Computed properties of LaPtO4 (P-1)

LaPtO4 was built from LaNiO4 (P-1) by replacing Ni by Pt.

Structure relaxed by PBEsol in the program GPAW. Relaxed separately: the machine-learned potential PET-OMat-S.

Computing times, on virtual CPUs of a shared AMD EPYC server
Method | k-points | One run
PBEsol (GPAW) | 10×10×7 | 8.6 min on 8 CPUs
mBEEF (VASP) | 10×10×7 | not given
MS-PBEl (VASP) | 10×10×7 | not given
PET-OMat-S | n/a | under 1 s on 1 CPU
One run is the wall time to compute the 6-atom cell from scratch, at fixed geometry with those k-points, plus any analysis of its bands, orbitals and charges, which differs between methods.

A machine-learned potential finds that this structure, once disturbed, distorts and gains at least 15 meV per atom. The density of states is a broadened average over interpolated bands, and can be 20% or more from the value at the Fermi level itself.

data_LaPtO4
_symmetry_space_group_name_H-M 'P-1'
_symmetry_Int_Tables_number 2
_cell_length_a 3.986
_cell_length_b 4.1
_cell_length_c 5.923
_cell_angle_alpha 91.52
_cell_angle_beta 106.91
_cell_angle_gamma 112.55
loop_
_atom_site_label
_atom_site_fract_x
_atom_site_fract_y
_atom_site_fract_z
O1 0.6966 0.0497 0.5623
O2 0.7309 0.3541 0.1504
Pt1 0 0.5 0.5
La1 0 0 0

Property | PBEsol | PET-OMat-S
Formation energy (eV/atom) | −1.567 | n/a
Volume per atom (Å³) | 14.08 | 14.75
Bulk modulus (GPa) | n/a | 78
Density of states at E_F (states/eV per atom) | 0.57 | n/a

It has no band gap in PBEsol, and the states at the Fermi level are mainly Pt d and O p.

At 0 K, PET-OMat-S finds it unstable, with imaginary vibration in a supercell of 48 atoms (down to 70i cm⁻¹).